Computed properties of Mn3Au4 (I4/mmm)

The starting structure is a calculated one from the Alexandria database (agm005487101).

PBEsol: plane-wave DFT, gave the structure
PET-OMat-S: machine-learned potential, relaxed for itself
r2SCAN: meta-GGA DFT, relaxed for itself

Computing times, on virtual CPUs of a shared AMD EPYC server
Method | k-points | One run
PBEsol | 10×10×10 | 1.7 min on 1 CPU
r2SCAN | 10×10×10 | 1.7 min on 1 CPU
PET-OMat-S | n/a | under 1 s on 1 CPU
PBEsol+DMFT (w2dynamics) | 10×10×10 | not given
One run is the wall time to compute the 7-atom cell from scratch, at fixed geometry with those k-points, plus any analysis of its bands, orbitals and charges, which differs between methods. DMFT's k-points and times are for primitive cells, which can have fewer atoms, and one run covers its bands and all the iterations of its loop.

The formation energy's elemental references include antiferromagnetic fcc Mn. Bulk Mn3Au4 was computed with parallel spins. At its relaxed geometry under PBEsol, the lower of two antiparallel starts ends about 75 meV per magnetic atom lower, so the moment, gap and stability given are not the ground state's.

Method | Formation energy (eV/atom) | Spin moment per atom (μB) | Volume per atom (Å³) | Bulk modulus (GPa)
PBEsol | 0.062 | 1.61 | 15.67 | 130
PET-OMat-S | −0.048 | n/a | 16.68 | 100
r2SCAN | −0.261 | 1.84 | 16.93 | 117

It has no band gap in PBEsol, and the states at the Fermi level are mainly Mn d. Dynamical mean-field theory (PBEsol+DMFT in w2dynamics; U = 6 eV and J = 0.76 eV on Mn d) describes the paramagnet at 600 K. Such results depend on U and J. The paramagnet is a bad metal, in which d electrons of Mn scatter too strongly to form quasiparticles, so it has no mass enhancement. It has unscreened d moments of up to 3.8 μB.

At 0 K, PBEsol finds no imaginary vibration at the zone centre, though PET-OMat-S finds a vibration that is very soft or unstable. In PBEsol it is unstable against its elements.

The crystal is tetragonal (I4/mmm). Its primitive cell in JSON:
{"lattice_angstrom": [[0.0, -3.3077, 0.0], [-3.3077, 0.0, 0.0], [-1.6539, 1.6539, -10.0264]], "species": ["Mn", "Mn", "Mn", "Au", "Au", "Au", "Au"], "fractional": [[0.0, 0.0, 0.0], [0.7132, 0.2868, 0.4263], [0.2868, 0.7132, 0.5737], [0.8501, 0.1499, 0.7001], [0.1499, 0.8501, 0.2999], [0.5696, 0.4304, 0.1392], [0.4304, 0.5696, 0.8608]]}